Crystal record: TiCSi2O8 (P3)

This crystal was built from GeSiO4 (P321; itself made from SiO2 by substitution) by replacing 50% of the Ge by C in an ordered pattern, then replacing Ge by Ti.

VASP relaxed the cell in PBE, with PBE PAW potentials (C, O, Si, Ti_sv), a 520 eV cutoff, Gaussian smearing of 0.02 eV. A copy was also relaxed with the machine-learned potential MACE-MPA-0+D3(BJ).

Computing times, on virtual CPUs of a shared server
Method | k-points | One run
PBE (VASP) | 6×6×3 | 1.8 min on 1 CPU
MACE-MPA-0+D3(BJ) | n/a | under 1 s on 1 CPU
One run is the wall time to compute the 12-atom cell from scratch, at fixed geometry with those k-points, plus any analysis of its bands, orbitals and charges, which differs between methods.

A machine-learned potential finds that this structure, once disturbed, distorts and gains at least 16 meV per atom. The formation energy's elemental references include diamond-cubic C.

Method | Band gap (eV) | Formation energy (eV/atom) | Volume per atom (Å³)
PBE | 3.69 | −2.380 | 15.86
MACE-MPA-0+D3(BJ) | n/a | −2.496 | 15.01

In PBE the gap is indirect; the valence edge is mainly O p; the conduction edge is mainly Ti d.

At 0 K, MACE-MPA-0+D3(BJ) finds it unstable, with imaginary vibration at the zone centre (down to 105i cm⁻¹).

data_TiCSi2O8
_symmetry_space_group_name_H-M 'P3'
_symmetry_Int_Tables_number 143
_cell_length_a 5.065
_cell_length_b 5.065
_cell_length_c 8.563
_cell_angle_alpha 90
_cell_angle_beta 90
_cell_angle_gamma 120
loop_
_atom_site_label
_atom_site_fract_x
_atom_site_fract_y
_atom_site_fract_z
O1 0.4463 0.0485 0.9794
O2 0.0001 0.5888 0.5135
O3 0.6667 0.3333 0.7646
O4 0.3333 0.6667 0.2592
Si1 0.6667 0.3333 0.5766
Si2 0.3333 0.6667 0.4491
C1 0.6667 0.3333 0.9243
Ti1 0.3333 0.6667 0.0473